Crystal record: CaAgAl4 (F-43m)

This crystal was derived from CaMgAl4 (F-43m) by replacing Mg by Ag.

Our DFT code relaxed the cell in r2SCAN, with our DFT code's soft PAW datasets, plane waves to 500 eV, Gaussian smearing of 0.1 eV. A copy was also relaxed with PBEsol (our DFT code).

Computing times, on virtual CPUs of a shared AMD EPYC server
Method | k-points | One run
r2SCAN (our DFT code) | 8×8×8 | 23 s on 1 CPU
PBEsol (our DFT code) | 8×8×8 | 16 s on 1 CPU
mBEEF (VASP) | 8×8×8 | not given
revTPSS (VASP) | 8×8×8 | not given
HSE06 (our DFT code) | 7×7×7 | 32 s on 4 CPUs
One run is the wall time to compute the 6-atom cell from scratch, at fixed geometry with those k-points, plus any analysis of its bands, orbitals and charges, which differs between methods.

A machine-learned potential finds that this structure, once disturbed, distorts and gains at least 61 meV per atom. The plasma energy is the unscreened one, from the bands' slopes on the Fermi surface, which was sampled on a fine grid of its own, and not on the k-mesh. It is not the plasmon's energy, which is shifted by transitions between bands. Among metals that have been measured, Drude fits to optical data mostly come within 10% of such values for simple and noble metals. They are up to about 40% lower for transition metals and their compounds, and lower still for strongly correlated ones. The product ρλ of resistivity and mean free path follows from the Fermi surface alone, which was sampled on a fine grid of its own, and not on the k-mesh. It assumes one mean free path λ for all electrons, and gives neither ρ nor λ by itself. The smaller it is, the less resistivity a thin film's or wire's surfaces add. As a guide to real films it is rough: among metals that have been measured, fits to resistivity against thickness match it for some, and are larger for most, at times tenfold.

The crystal is cubic (F-43m). Its primitive cell in extended XYZ format, in Å:
6
Lattice="0 3.8895 3.8895 3.8895 0 3.8895 3.8895 3.8895 0" pbc="T T T"
Ag 5.834 5.834 5.834
Al 4.867 2.912 4.867
Al 4.867 4.867 2.912
Al 2.912 2.912 2.912
Al 2.912 4.867 4.867
Ca 0 0 0

Formation energy (eV/atom): r2SCAN gives −0.028, PBEsol gives −0.037
Volume per atom (Å³): r2SCAN gives 19.61, PBEsol gives 19.31
Drude plasma energy (mean over directions), in eV: r2SCAN gives 6.12, PBEsol gives 5.94
Resistivity times mean free path, ρλ (mean over directions), in 10⁻¹⁶ Ω m²: r2SCAN gives 9.5, PBEsol gives 9.4

It has no band gap in r2SCAN, and the states at the Fermi level are mainly Al p. It has none in HSE06 either.

At 0 K, PBEsol finds it unstable, with imaginary vibration at the zone centre (down to 42i cm⁻¹).